PbZnGeS4 (R3m)

The starting structure is that of ZnIn2S4 (R3m), with In replaced by equal parts of Pb and Ge in one ordered arrangement.

How was it computed?
VASP relaxed the cell in PBE+D3(BJ), with PBE PAW potentials (S, Zn, Ge_d, Pb_d), a 500 eV cutoff, Gaussian smearing of 0.1 eV.

Computing times, on virtual CPUs of a shared server
Method | k-points | One run
PBE+D3(BJ) (VASP) | 12×12×12 | 2.5 min on 8 CPUs
One run is the wall time to compute the 7-atom cell from scratch, at fixed geometry with those k-points, plus any analysis of its bands, orbitals and charges, which differs between methods.

A machine-learned potential finds that this structure, once disturbed, distorts and gains at least 28 meV per atom. The density of states is a broadened average over interpolated bands, and can be 20% or more from the value at the Fermi level itself. The formation energy's elemental references include the S8 molecule.

Where are the atoms?
The crystal is trigonal (R3m). Its primitive cell in POSCAR format:
PbZnGeS4
1.0
-3.6608 0 0
1.8304 -3.1703 0
1.8304 1.0568 13.8809
S Zn Ge Pb
4 1 1 1
Direct
0.9081 0.954 0.8621
0.3749 0.6874 0.0624
0.0865 0.5433 0.6298
0.2912 0.1456 0.4368
0.2034 0.6017 0.805
0.6878 0.8439 0.5317
0.1173 0.0587 0.176

What does the calculation predict?
Property | PBE+D3(BJ)
Formation energy (eV/atom) | −0.364
Volume per atom (Å³) | 23.01
Density of states at E_F (states/eV per atom) | 0.36

It has no band gap in PBE+D3(BJ), and the states at the Fermi level are mainly S p.